Relaxed structures: Ni2Sn

In Ni2Sn, every Ni atom was replaced by Si, Ge or Au. Each began in the structure of Ni2Sn, and the atoms and the lattice relaxed within its symmetry.

Ni2Sn (P4/nmm), relaxed in LDA (VASP):
{"group": "P4/nmm", "origin": 2, "cell": {"a": 3.662, "c": 6.072}, "sites": [["Ni", "2a", 0.25, 0.75, 0], ["Ni", "2c", 0.25, 0.25, 0.735], ["Sn", "2c", 0.25, 0.25, 0.3152]]}

Ni2Sn (P4/nmm), relaxed in SCAN+rVV10 (VASP):
{"group": "P4/nmm", "origin": 2, "cell": {"a": 3.715, "c": 6.052}, "sites": [["Ni", "2a", 0.25, 0.75, 0], ["Ni", "2c", 0.25, 0.25, 0.7357], ["Sn", "2c", 0.25, 0.25, 0.3137]]}

Ni2Sn (P4/nmm), relaxed in r2SCAN (VASP):
{"group": "P4/nmm", "origin": 2, "cell": {"a": 3.721, "c": 6.122}, "sites": [["Ni", "2a", 0.25, 0.75, 0], ["Ni", "2c", 0.25, 0.25, 0.7338], ["Sn", "2c", 0.25, 0.25, 0.3136]]}

Si2Sn (P4/nmm), relaxed in PBEsol (our DFT code):
{"group": "P4/nmm", "origin": 2, "cell": {"a": 4.187, "c": 8.059}, "sites": [["Si", "2a", 0.25, 0.75, 0], ["Si", "2c", 0.25, 0.25, 0.8453], ["Sn", "2c", 0.25, 0.25, 0.5202]]}

Si2Sn (P4/nmm), relaxed in LDA (VASP):
{"group": "P4/nmm", "origin": 2, "cell": {"a": 4.164, "c": 7.992}, "sites": [["Si", "2a", 0.25, 0.75, 0], ["Si", "2c", 0.25, 0.25, 0.8441], ["Sn", "2c", 0.25, 0.25, 0.5187]]}

Si2Sn (P4/nmm), relaxed in SCAN+rVV10 (VASP):
{"group": "P4/nmm", "origin": 2, "cell": {"a": 4.185, "c": 8.057}, "sites": [["Si", "2a", 0.25, 0.75, 0], ["Si", "2c", 0.25, 0.25, 0.8469], ["Sn", "2c", 0.25, 0.25, 0.5217]]}

Si2Sn (P4/nmm), relaxed in r2SCAN (VASP):
{"group": "P4/nmm", "origin": 2, "cell": {"a": 4.207, "c": 8.159}, "sites": [["Si", "2a", 0.25, 0.75, 0], ["Si", "2c", 0.25, 0.25, 0.8496], ["Sn", "2c", 0.25, 0.25, 0.527]]}

Ge2Sn (P4/nmm), unstable to distortion according to a learned potential, relaxed in PBEsol (our DFT code):
{"group": "P4/nmm", "origin": 2, "cell": {"a": 4.088, "c": 7.749}, "sites": [["Ge", "2a", 0.25, 0.75, 0], ["Ge", "2c", 0.25, 0.25, 0.7389], ["Sn", "2c", 0.25, 0.25, 0.3547]]}

Ge2Sn (P4/nmm), unstable to distortion according to a learned potential, relaxed in LDA (VASP):
{"group": "P4/nmm", "origin": 2, "cell": {"a": 4.045, "c": 7.733}, "sites": [["Ge", "2a", 0.25, 0.75, 0], ["Ge", "2c", 0.25, 0.25, 0.7368], ["Sn", "2c", 0.25, 0.25, 0.3555]]}

Ge2Sn (P4/nmm), unstable to distortion according to a learned potential, relaxed in SCAN+rVV10 (VASP):
{"group": "P4/nmm", "origin": 2, "cell": {"a": 4.083, "c": 7.779}, "sites": [["Ge", "2a", 0.25, 0.75, 0], ["Ge", "2c", 0.25, 0.25, 0.7423], ["Sn", "2c", 0.25, 0.25, 0.3573]]}

Au2Sn (P4/nmm), unstable to distortion according to a learned potential, relaxed in PBEsol (our DFT code):
{"group": "P4/nmm", "origin": 2, "cell": {"a": 4.212, "c": 6.779}, "sites": [["Au", "2a", 0.25, 0.75, 0], ["Au", "2c", 0.25, 0.25, 0.7117], ["Sn", "2c", 0.25, 0.25, 0.3126]]}

Au2Sn (P4/nmm), unstable to distortion according to a learned potential, relaxed in LDA (VASP):
{"group": "P4/nmm", "origin": 2, "cell": {"a": 4.173, "c": 6.741}, "sites": [["Au", "2a", 0.25, 0.75, 0], ["Au", "2c", 0.25, 0.25, 0.7114], ["Sn", "2c", 0.25, 0.25, 0.313]]}

Au2Sn (P4/nmm), unstable to distortion according to a learned potential, relaxed in SCAN+rVV10 (VASP):
{"group": "P4/nmm", "origin": 2, "cell": {"a": 4.23, "c": 6.666}, "sites": [["Au", "2a", 0.25, 0.75, 0], ["Au", "2c", 0.25, 0.25, 0.7096], ["Sn", "2c", 0.25, 0.25, 0.3102]]}

Au2Sn (P4/nmm), unstable to distortion according to a learned potential, relaxed in r2SCAN (VASP):
{"group": "P4/nmm", "origin": 2, "cell": {"a": 4.276, "c": 6.742}, "sites": [["Au", "2a", 0.25, 0.75, 0], ["Au", "2c", 0.25, 0.25, 0.7076], ["Sn", "2c", 0.25, 0.25, 0.3075]]}

Ge2Sn (P4/nmm), held on the lattice of Ni2Sn, relaxed in PBEsol (our DFT code):
{"group": "P4/nmm", "origin": 2, "cell": {"a": 3.696, "c": 6.132}, "sites": [["Ge", "2a", 0.25, 0.75, 0], ["Ge", "2c", 0.25, 0.25, 0.7262], ["Sn", "2c", 0.25, 0.25, 0.334]]}

Ge2Sn (P4/nmm), held on the lattice of Ni2Sn, relaxed in LDA (VASP):
{"group": "P4/nmm", "origin": 2, "cell": {"a": 3.662, "c": 6.073}, "sites": [["Ge", "2a", 0.25, 0.75, 0], ["Ge", "2c", 0.25, 0.25, 0.7255], ["Sn", "2c", 0.25, 0.25, 0.3336]]}

Ge2Sn (P4/nmm), held on the lattice of Ni2Sn, relaxed in SCAN+rVV10 (VASP):
{"group": "P4/nmm", "origin": 2, "cell": {"a": 3.715, "c": 6.059}, "sites": [["Ge", "2a", 0.25, 0.75, 0], ["Ge", "2c", 0.25, 0.25, 0.7264], ["Sn", "2c", 0.25, 0.25, 0.3312]]}

Ge2Sn (P4/nmm), held on the lattice of Ni2Sn, relaxed in r2SCAN (VASP):
{"group": "P4/nmm", "origin": 2, "cell": {"a": 3.721, "c": 6.122}, "sites": [["Ge", "2a", 0.25, 0.75, 0], ["Ge", "2c", 0.25, 0.25, 0.7238], ["Sn", "2c", 0.25, 0.25, 0.3311]]}
